Sc3Se2S (Immm)

The starting structure is a calculated one from the Alexandria database (agm005644765).

VASP relaxed the cell in r2SCAN, with PBE PAW potentials (S, Sc_sv, Se), a 450 eV cutoff, Gaussian smearing of 0.1 eV. A copy was also relaxed with PBEsol (VASP) and the machine-learned potential MACE-MPA-0.

Computing times, on virtual CPUs of a shared Intel Xeon server
Method | k-points | One run
r2SCAN (VASP) | 11×11×11 | not given
r2SCAN (GPAW) | 11×11×11 | 31 min on 8 CPUs
PBEsol (VASP) | 11×11×11 | not given
MS-B86bl (VASP) | 11×11×11 | not given
MACE-MPA-0 | n/a | under 1 s on 1 CPU
One run is the wall time to compute the 6-atom cell from scratch, at fixed geometry with those k-points, plus any analysis of its bands, orbitals and charges, which differs between methods.

The formation energy's elemental references include the S8 molecule. The density of states is a broadened average over interpolated bands, and can be 20% or more from the value at the Fermi level itself.

The crystal is orthorhombic (Immm). Its primitive cell in POSCAR format:
Sc3Se2S
1.0
-3.8112 0 0
0 5.3509 0
1.9056 -2.6754 -5.7696
S Sc Se
1 3 2
Direct
0 0.5 0
0 0 0
0.6454 0.6454 0.2909
0.3546 0.3546 0.7091
0.3281 0.8281 0.6562
0.6719 0.1719 0.3438

Formation energy (eV/atom): r2SCAN gives −1.916, PBEsol gives −1.782, MACE-MPA-0 gives −1.694
Volume per atom (Å³): r2SCAN gives 19.61, PBEsol gives 18.88, MACE-MPA-0 gives 19.62
Bulk modulus (GPa): MACE-MPA-0 gives 77
Density of states at E_F (states/eV per atom): r2SCAN gives 0.51, PBEsol gives 0.52

It has no band gap in r2SCAN, and the states at the Fermi level are mainly Sc d.

At 0 K, MACE-MPA-0 finds no imaginary vibration in a supercell of 48 atoms.